Relaxed structures: CdZnSSe

In CdZnSSe, every Cd atom was replaced by Mg or Pb. Each began in the structure of CdZnSSe, and the atoms and the lattice relaxed within its symmetry.

MgZnSSe (P3m1), relaxed in r2SCAN (VASP):
{"group": "P3m1", "cell": {"a": 3.999, "c": 13.096}, "sites": [["Mg", "1b", "1/3", "2/3", 0.989], ["Mg", "1c", "2/3", "1/3", 0.2603], ["S", "1a", 0, 0, 0.9294], ["S", "1c", "2/3", "1/3", 0.4475], ["Se", "1b", "1/3", "2/3", 0.185], ["Se", "1b", "1/3", "2/3", 0.6875], ["Zn", "1a", 0, 0, 0.7512], ["Zn", "1b", "1/3", "2/3", 0.5001]]}

PbZnSSe (P3m1), unstable to distortion according to a learned potential, relaxed in r2SCAN (VASP):
{"group": "P3m1", "cell": {"a": 4.0, "c": 15.975}, "sites": [["Pb", "1b", "1/3", "2/3", 0.9741], ["Pb", "1c", "2/3", "1/3", 0.2831], ["S", "1a", 0, 0, 0.8831], ["S", "1c", "2/3", "1/3", 0.4888], ["Se", "1b", "1/3", "2/3", 0.1809], ["Se", "1b", "1/3", "2/3", 0.6859], ["Zn", "1a", 0, 0, 0.7299], ["Zn", "1b", "1/3", "2/3", 0.5243]]}

PbZnSSe (P3m1), unstable to distortion according to a learned potential, relaxed in PBEsol (VASP):
{"group": "P3m1", "cell": {"a": 3.975, "c": 15.712}, "sites": [["Pb", "1b", "1/3", "2/3", 0.9769], ["Pb", "1c", "2/3", "1/3", 0.2838], ["S", "1a", 0, 0, 0.8841], ["S", "1c", "2/3", "1/3", 0.4861], ["Se", "1b", "1/3", "2/3", 0.1794], ["Se", "1b", "1/3", "2/3", 0.6849], ["Zn", "1a", 0, 0, 0.7316], ["Zn", "1b", "1/3", "2/3", 0.5232]]}

MgZnSSe (P3m1), held on the lattice of CdZnSSe, relaxed in r2SCAN (VASP):
{"group": "P3m1", "cell": {"a": 4.059, "c": 13.47}, "sites": [["Mg", "1b", "1/3", "2/3", 0.9891], ["Mg", "1c", "2/3", "1/3", 0.2603], ["S", "1a", 0, 0, 0.9283], ["S", "1c", "2/3", "1/3", 0.4469], ["Se", "1b", "1/3", "2/3", 0.1849], ["Se", "1b", "1/3", "2/3", 0.6874], ["Zn", "1a", 0, 0, 0.7518], ["Zn", "1b", "1/3", "2/3", 0.5013]]}

MgZnSSe (P3m1), held on the lattice of CdZnSSe, relaxed in PBEsol (VASP):
{"group": "P3m1", "cell": {"a": 4.033, "c": 13.371}, "sites": [["Mg", "1b", "1/3", "2/3", 0.9883], ["Mg", "1c", "2/3", "1/3", 0.2616], ["S", "1a", 0, 0, 0.927], ["S", "1c", "2/3", "1/3", 0.4486], ["Se", "1b", "1/3", "2/3", 0.1844], ["Se", "1b", "1/3", "2/3", 0.6873], ["Zn", "1a", 0, 0, 0.7511], ["Zn", "1b", "1/3", "2/3", 0.5017]]}
